Relaxed structures: Hf2Ta3WC6

Biaxial strain was applied to Hf2Ta3WC6 in the (001) plane. Positive strain is tensile. Indices refer to the conventional cell of the ordered crystal (Cm). On the tetragonal axes of the simpler crystal in which W and Ta aren't told apart, (001) is of the type {101}. The atoms and the rest of the lattice relaxed, so that the only stress is the imposed one.

Hf2Ta3WC6 (Cm), -1% biaxial strain in the (001) plane, relaxed in PBE (VASP):
{"group": "Cm", "cell": {"a": 13.757, "b": 3.16, "c": 6.41, "beta": 103.01}, "sites": [["C", "2a", 0.0001, 0.5, 0.2498], ["C", "2a", 0.1684, 0, 0.5831], ["C", "2a", 0.1693, 0, 0.0863], ["C", "2a", 0.3303, 0.5, 0.4152], ["C", "2a", 0.3313, 0.5, 0.9153], ["C", "2a", 0.4997, 0, 0.7499], ["Hf", "2a", 0.0008, 0, 0.0011], ["Hf", "2a", 0.0011, 0, 0.4996], ["Ta", "2a", 0.1663, 0.5, 0.8343], ["Ta", "2a", 0.333, 0, 0.6646], ["Ta", "2a", 0.3354, 0, 0.1696], ["W", "2a", 0.1643, 0.5, 0.3311]]}

Hf2Ta3WC6 (Cm), +1% biaxial strain in the (001) plane, relaxed in PBE (VASP):
{"group": "Cm", "cell": {"a": 14.035, "b": 3.224, "c": 6.343, "beta": 103.64}, "sites": [["C", "2a", 0.1686, 0, 0.5839], ["C", "2a", 0.1695, 0, 0.0865], ["C", "2a", 0.3304, 0.5, 0.4148], ["C", "2a", 0.331, 0.5, 0.9145], ["C", "2a", 0.4996, 0, 0.7499], ["C", "2a", 0.4997, 0, 0.2499], ["Hf", "2a", 0.0009, 0, 0.0011], ["Hf", "2a", 0.002, 0, 0.5005], ["Ta", "2a", 0.1665, 0.5, 0.8385], ["Ta", "2a", 0.3317, 0, 0.6625], ["Ta", "2a", 0.3362, 0, 0.1698], ["W", "2a", 0.164, 0.5, 0.3282]]}

Hf2Ta3WC6 (Cm), +2% biaxial strain in the (001) plane, relaxed in PBE (VASP):
{"group": "Cm", "cell": {"a": 14.174, "b": 3.256, "c": 6.313, "beta": 103.96}, "sites": [["C", "2a", 0.1686, 0, 0.5843], ["C", "2a", 0.1696, 0, 0.0866], ["C", "2a", 0.3304, 0.5, 0.4144], ["C", "2a", 0.3309, 0.5, 0.9141], ["C", "2a", 0.4994, 0, 0.2498], ["C", "2a", 0.4996, 0, 0.75], ["Hf", "2a", 0.0011, 0, 0.0012], ["Hf", "2a", 0.0023, 0, 0.5009], ["Ta", "2a", 0.1667, 0.5, 0.8393], ["Ta", "2a", 0.3308, 0, 0.6613], ["Ta", "2a", 0.3366, 0, 0.1698], ["W", "2a", 0.1638, 0.5, 0.3284]]}

Hf2Ta3WC6 (Cm), +2% biaxial strain in the (001) plane, other dimensions held, relaxed in PBE (VASP):
{"group": "Cm", "cell": {"a": 14.174, "b": 3.256, "c": 6.382, "beta": 103.58}, "sites": [["C", "2a", 0.1688, 0, 0.5841], ["C", "2a", 0.1694, 0, 0.0865], ["C", "2a", 0.3305, 0.5, 0.4149], ["C", "2a", 0.3308, 0.5, 0.9143], ["C", "2a", 0.4995, 0, 0.2498], ["C", "2a", 0.4997, 0, 0.7499], ["Hf", "2a", 0.0008, 0, 0.0009], ["Hf", "2a", 0.0026, 0, 0.5009], ["Ta", "2a", 0.1668, 0.5, 0.8411], ["Ta", "2a", 0.3308, 0, 0.6612], ["Ta", "2a", 0.3363, 0, 0.1706], ["W", "2a", 0.1641, 0.5, 0.3258]]}
